Relaxed structures: ScTaO4

A uniaxial stress strained ScTaO4 along [001]. Positive strain is tensile. The atoms and the rest of the lattice relaxed, so that the only stress is the imposed one.

ScTaO4 (I-4m2), relaxed in r2SCAN (VASP):
{"group": "I-4m2", "cell": {"a": 3.933, "c": 10.275}, "sites": [["O", "4e", 0, 0, 0.2185], ["O", "4f", 0, 0.5, 0.5579], ["Sc", "2a", 0, 0, 0], ["Ta", "2d", 0, 0.5, 0.75]]}

ScTaO4 (I-4m2), relaxed in LDA (Quantum ESPRESSO):
{"group": "I-4m2", "cell": {"a": 3.897, "c": 10.071}, "sites": [["O", "4e", 0, 0, 0.2181], ["O", "4f", 0, 0.5, 0.5554], ["Sc", "2a", 0, 0, 0], ["Ta", "2d", 0, 0.5, 0.75]]}

ScTaO4 (I-4m2), relaxed in OFR2 (VASP):
{"group": "I-4m2", "cell": {"a": 3.929, "c": 10.199}, "sites": [["O", "4e", 0, 0, 0.2185], ["O", "4f", 0, 0.5, 0.5564], ["Sc", "2a", 0, 0, 0], ["Ta", "2d", 0, 0.5, 0.75]]}

ScTaO4 (I-4m2), -0.75% uniaxial strain along [001], relaxed in r2SCAN (VASP):
{"group": "I-4m2", "cell": {"a": 3.94, "c": 10.198}, "sites": [["O", "4e", 0, 0, 0.2191], ["O", "4f", 0, 0.5, 0.5568], ["Sc", "2a", 0, 0, 0], ["Ta", "2d", 0, 0.5, 0.75]]}

ScTaO4 (I-4m2), -0.75% uniaxial strain along [001], relaxed in PBEsol (VASP):
{"group": "I-4m2", "cell": {"a": 3.932, "c": 10.142}, "sites": [["O", "4e", 0, 0, 0.219], ["O", "4f", 0, 0.5, 0.5558], ["Sc", "2a", 0, 0, 0], ["Ta", "2d", 0, 0.5, 0.75]]}

ScTaO4 (I-4m2), -0.75% uniaxial strain along [001], relaxed in LDA (Quantum ESPRESSO):
{"group": "I-4m2", "cell": {"a": 3.904, "c": 9.997}, "sites": [["O", "4e", 0, 0, 0.2188], ["O", "4f", 0, 0.5, 0.5543], ["Sc", "2a", 0, 0, 0], ["Ta", "2d", 0, 0.5, 0.75]]}

ScTaO4 (I-4m2), -0.75% uniaxial strain along [001], relaxed in OFR2 (VASP):
{"group": "I-4m2", "cell": {"a": 3.936, "c": 10.123}, "sites": [["O", "4e", 0, 0, 0.2192], ["O", "4f", 0, 0.5, 0.5553], ["Sc", "2a", 0, 0, 0], ["Ta", "2d", 0, 0.5, 0.75]]}

ScTaO4 (I-4m2), -1.5% uniaxial strain along [001], relaxed in r2SCAN (VASP):
{"group": "I-4m2", "cell": {"a": 3.948, "c": 10.121}, "sites": [["O", "4e", 0, 0, 0.2197], ["O", "4f", 0, 0.5, 0.5557], ["Sc", "2a", 0, 0, 0], ["Ta", "2d", 0, 0.5, 0.75]]}

ScTaO4 (I-4m2), -1.5% uniaxial strain along [001], relaxed in PBEsol (VASP):
{"group": "I-4m2", "cell": {"a": 3.939, "c": 10.065}, "sites": [["O", "4e", 0, 0, 0.2197], ["O", "4f", 0, 0.5, 0.5547], ["Sc", "2a", 0, 0, 0], ["Ta", "2d", 0, 0.5, 0.75]]}

ScTaO4 (I-4m2), -1.5% uniaxial strain along [001], relaxed in LDA (Quantum ESPRESSO):
{"group": "I-4m2", "cell": {"a": 3.911, "c": 9.922}, "sites": [["O", "4e", 0, 0, 0.2195], ["O", "4f", 0, 0.5, 0.5531], ["Sc", "2a", 0, 0, 0], ["Ta", "2d", 0, 0.5, 0.75]]}

ScTaO4 (I-4m2), -1.5% uniaxial strain along [001], relaxed in OFR2 (VASP):
{"group": "I-4m2", "cell": {"a": 3.943, "c": 10.046}, "sites": [["O", "4e", 0, 0, 0.2199], ["O", "4f", 0, 0.5, 0.5542], ["Sc", "2a", 0, 0, 0], ["Ta", "2d", 0, 0.5, 0.75]]}

ScTaO4 (I-4m2), -2.25% uniaxial strain along [001], relaxed in r2SCAN (VASP):
{"group": "I-4m2", "cell": {"a": 3.955, "c": 10.044}, "sites": [["O", "4e", 0, 0, 0.2204], ["O", "4f", 0, 0.5, 0.5546], ["Sc", "2a", 0, 0, 0], ["Ta", "2d", 0, 0.5, 0.75]]}

ScTaO4 (I-4m2), -2.25% uniaxial strain along [001], relaxed in PBEsol (VASP):
{"group": "I-4m2", "cell": {"a": 3.946, "c": 9.989}, "sites": [["O", "4e", 0, 0, 0.2204], ["O", "4f", 0, 0.5, 0.5536], ["Sc", "2a", 0, 0, 0], ["Ta", "2d", 0, 0.5, 0.75]]}

ScTaO4 (I-4m2), -2.25% uniaxial strain along [001], relaxed in LDA (Quantum ESPRESSO):
{"group": "I-4m2", "cell": {"a": 3.918, "c": 9.846}, "sites": [["O", "4e", 0, 0, 0.2203], ["O", "4f", 0, 0.5, 0.552], ["Sc", "2a", 0, 0, 0], ["Ta", "2d", 0, 0.5, 0.75]]}

ScTaO4 (I-4m2), -2.25% uniaxial strain along [001], relaxed in OFR2 (VASP):
{"group": "I-4m2", "cell": {"a": 3.95, "c": 9.97}, "sites": [["O", "4e", 0, 0, 0.2206], ["O", "4f", 0, 0.5, 0.5531], ["Sc", "2a", 0, 0, 0], ["Ta", "2d", 0, 0.5, 0.75]]}

ScTaO4 (I-4m2), -2.25% uniaxial strain along [001], other dimensions held, relaxed in r2SCAN (VASP):
{"group": "I-4m2", "cell": {"a": 3.933, "c": 10.044}, "sites": [["O", "4e", 0, 0, 0.2202], ["O", "4f", 0, 0.5, 0.5546], ["Sc", "2a", 0, 0, 0], ["Ta", "2d", 0, 0.5, 0.75]]}

ScTaO4 (I-4m2), -2.25% uniaxial strain along [001], other dimensions held, relaxed in PBEsol (VASP):
{"group": "I-4m2", "cell": {"a": 3.925, "c": 9.989}, "sites": [["O", "4e", 0, 0, 0.2201], ["O", "4f", 0, 0.5, 0.5536], ["Sc", "2a", 0, 0, 0], ["Ta", "2d", 0, 0.5, 0.75]]}

ScTaO4 (I-4m2), -2.25% uniaxial strain along [001], other dimensions held, relaxed in LDA (Quantum ESPRESSO):
{"group": "I-4m2", "cell": {"a": 3.897, "c": 9.846}, "sites": [["O", "4e", 0, 0, 0.22], ["O", "4f", 0, 0.5, 0.552], ["Sc", "2a", 0, 0, 0], ["Ta", "2d", 0, 0.5, 0.75]]}

ScTaO4 (I-4m2), -2.25% uniaxial strain along [001], other dimensions held, relaxed in OFR2 (VASP):
{"group": "I-4m2", "cell": {"a": 3.928, "c": 9.97}, "sites": [["O", "4e", 0, 0, 0.2203], ["O", "4f", 0, 0.5, 0.5531], ["Sc", "2a", 0, 0, 0], ["Ta", "2d", 0, 0.5, 0.75]]}
